Relaxed structures: InSn

Films of InSn with (11-20) faces were cut to different thicknesses. Each has the bulk's composition, and bare surfaces. The in-plane lattice was held at the bulk's, and all atoms relaxed.

InSn (P-6m2), relaxed in PBEsol:
{"group": "P-6m2", "cell": {"a": 3.238, "c": 5.717}, "sites": [["In", "1a", 0, 0, 0], ["Sn", "1d", "1/3", "2/3", 0.5]]}

InSn (P-6m2), relaxed in r2SCAN:
{"group": "P-6m2", "cell": {"a": 3.262, "c": 5.797}, "sites": [["In", "1a", 0, 0, 0], ["Sn", "1d", "1/3", "2/3", 0.5]]}

The (11-20) surface of InSn (P-6m2), 4.9 Å film, relaxed in PBEsol:
6
Lattice="5.717 0 0 0 5.6088 0 0 0 16.2383" pbc="T T F"
In 0 2.486 6.476
Sn 2.859 1.27 6.61
Sn 2.859 3.98 8.119
In 0 5.334 8.119
Sn 2.859 1.27 9.628
In 0 2.486 9.762

The (11-20) surface of InSn (P-6m2), 9.7 Å film, relaxed in PBEsol:
12
Lattice="5.717 0 0 0 5.6088 0 0 0 21.0957" pbc="T T F"
Sn 2.859 1.078 6.597
In 0 2.657 6.603
Sn 2.859 3.852 7.97
In 0 5.514 8.014
Sn 2.859 0.945 9.761
In 0 2.779 9.814
Sn 2.859 3.75 11.335
In 0 5.583 11.281
Sn 2.859 1.048 13.126
In 0 2.71 13.081
Sn 2.859 3.883 14.499
In 0 5.462 14.493

The (11-20) surface of InSn (P-6m2), 14.6 Å film, relaxed in PBEsol:
18
Lattice="5.717 0 0 0 5.6088 0 0 0 25.9531" pbc="T T F"
In 0 2.597 6.394
Sn 2.859 1.063 6.52
Sn 2.859 3.849 7.883
In 0 5.462 7.945
Sn 2.859 1.064 9.629
In 0 2.727 9.666
Sn 2.859 3.86 11.186
In 0 5.518 11.313
Sn 2.859 1.093 12.977
In 0 2.714 12.977
In 0 5.518 14.64
Sn 2.859 3.86 14.767
Sn 2.859 1.064 16.324
In 0 2.727 16.288
In 0 5.462 18.008
Sn 2.859 3.849 18.07
Sn 2.859 1.063 19.434
In 0 2.597 19.559

The (11-20) surface of InSn (P-6m2), 19.4 Å film, relaxed in PBEsol:
24
Lattice="5.717 0 0 0 5.6088 0 0 0 30.8105" pbc="T T F"
Sn 2.859 1.18 6.632
In 0 2.63 6.648
Sn 2.859 3.965 7.931
In 0 5.449 8.024
Sn 2.859 1.107 9.693
In 0 2.643 9.818
Sn 2.859 3.901 11.237
In 0 5.473 11.322
Sn 2.859 1.059 12.993
In 0 2.612 12.965
Sn 2.859 3.861 14.642
In 0 5.38 14.584
Sn 2.859 1.056 16.169
In 0 2.576 16.227
Sn 2.859 3.863 17.817
In 0 5.416 17.846
In 0 2.669 19.488
Sn 2.859 1.097 19.573
In 0 5.447 20.992
Sn 2.859 3.911 21.118
In 0 2.645 22.786
Sn 2.859 1.161 22.88
Sn 2.859 3.985 24.179
In 0 5.434 24.162
